Relaxed structures: Sr5Bi3

A uniaxial stress strained Sr5Bi3 along [1-100]. Positive strain is tensile. The atoms and the rest of the lattice relaxed, so that the only stress is the imposed one.

Sr5Bi3 (P63/mcm), +0.75% uniaxial strain along [1-100], relaxed in PBEsol (VASP):
{"group": "Cmcm", "cell": {"a": 16.824, "b": 9.627, "c": 7.393}, "sites": [["Bi", "4c", 0, 0.3904, 0.25], ["Bi", "8g", 0.1952, 0.1955, 0.75], ["Sr", "4c", 0, 0.2535, 0.75], ["Sr", "8e", 0.1668, 0.5, 0], ["Sr", "8g", 0.1271, 0.127, 0.25]]}

Sr5Bi3 (P63/mcm), +1.5% uniaxial strain along [1-100], relaxed in PBEsol (VASP):
{"group": "Cmcm", "cell": {"a": 16.949, "b": 9.613, "c": 7.378}, "sites": [["Bi", "4c", 0, 0.3898, 0.25], ["Bi", "8g", 0.1949, 0.1956, 0.75], ["Sr", "4c", 0, 0.2536, 0.75], ["Sr", "8e", 0.1669, 0.5, 0], ["Sr", "8g", 0.1273, 0.1272, 0.25]]}

Sr5Bi3 (P63/mcm), +2.25% uniaxial strain along [1-100], relaxed in PBEsol (VASP):
{"group": "Cmcm", "cell": {"a": 17.075, "b": 9.6, "c": 7.363}, "sites": [["Bi", "4c", 0, 0.3893, 0.25], ["Bi", "8g", 0.1947, 0.1957, 0.75], ["Sr", "4c", 0, 0.2537, 0.75], ["Sr", "8e", 0.167, 0.5, 0], ["Sr", "8g", 0.1276, 0.1274, 0.25]]}

Sr5Bi3 (P63/mcm), +2.25% uniaxial strain along [1-100], other dimensions held, relaxed in PBEsol (VASP):
{"group": "Cmcm", "cell": {"a": 17.075, "b": 9.641, "c": 7.409}, "sites": [["Bi", "4c", 0, 0.3894, 0.25], ["Bi", "8g", 0.1948, 0.1957, 0.75], ["Sr", "4c", 0, 0.2541, 0.75], ["Sr", "8e", 0.167, 0.5, 0], ["Sr", "8g", 0.1276, 0.1275, 0.25]]}
